Relaxed structures: CsKCd2Sb2

In CsKCd2Sb2, a fraction x of the K atoms was replaced by Rb. Every composition used one cell of 12 atoms with 2 of these sites, and the atoms and the lattice relaxed.

CsKCd2Sb2 (C2/m), relaxed in PBEsol (VASP):
{"group": "C2/m", "cell": {"a": 8.316, "b": 4.818, "c": 10.889, "beta": 90.06}, "sites": [["Cd", "4i", 0.167, 0.5, 0.7252], ["Cs", "2a", 0, 0, 0], ["K", "2c", 0, 0, 0.5], ["Sb", "4i", 0.1668, 0.5, 0.2648]]}

CsRbCd2Sb2 (C2/m), relaxed in PBEsol (VASP):
{"group": "C2/m", "cell": {"a": 8.329, "b": 4.825, "c": 11.275, "beta": 90.03}, "sites": [["Cd", "4i", 0.1673, 0.5, 0.7381], ["Cs", "2a", 0, 0, 0], ["Rb", "2c", 0, 0, 0.5], ["Sb", "4i", 0.1665, 0.5, 0.2576]]}
